Tetragonal CeLaCd3Pb3 from first principles

The starting structure is that of CeLaIn6 (P4/mmm), with In replaced by equal parts of Cd and Pb in one ordered arrangement.

We optimised the atoms and lattice with plane-wave r2SCAN in VASP, keeping the symmetry. We then ran revTPSS (VASP) on the result. For comparison we relaxed it with PBEsol (GPAW) and the machine-learned potential SevenNet-0.

Computing times, on virtual CPUs of a shared Intel Xeon server
Method | k-points | One run
r2SCAN (VASP) | 8×8×4 | not given
r2SCAN (GPAW) | 8×8×4 | 10 min on 8 CPUs
PBEsol (GPAW) | 8×8×4 | 3.6 min on 6 CPUs
revTPSS (VASP) | 8×8×4 | not given
SevenNet-0 | n/a | under 1 s on 1 CPU
One run is the wall time to compute the 8-atom cell from scratch, at fixed geometry with those k-points, plus any analysis of its bands, orbitals and charges, which differs between methods.

The density of states is a broadened average over interpolated bands, and can be 20% or more from the value at the Fermi level itself.

data_CeLaCd3Pb3
_symmetry_space_group_name_H-M 'P-4m2'
_symmetry_Int_Tables_number 115
_cell_length_a 4.765
_cell_length_b 4.765
_cell_length_c 9.569
_cell_angle_alpha 90
_cell_angle_beta 90
_cell_angle_gamma 90
loop_
_atom_site_label
_atom_site_fract_x
_atom_site_fract_y
_atom_site_fract_z
Cd1 0.5 0.5 0.5
Cd2 0.5 0 0.2525
La1 0 0 0.5
Ce1 0 0 0
Pb1 0.5 0.5 0
Pb2 0 0.5 0.257

At 0 K, SevenNet-0 finds no imaginary vibration in a supercell of 32 atoms.

Formation energy (eV/atom): r2SCAN gives −0.422, PBEsol gives −0.368, SevenNet-0 gives −0.351
Volume per atom (Å³): r2SCAN gives 27.16, PBEsol gives 25.97, SevenNet-0 gives 28.12
Bulk modulus (GPa): SevenNet-0 gives 52
Density of states at E_F (states/eV per atom): r2SCAN gives 1.04, PBEsol gives 1.29, revTPSS gives 1.17

It has no band gap in r2SCAN, and the states at the Fermi level are mainly Ce f. In GPAW, r2SCAN gives a density of states at E_F of 1.20 states/eV per atom.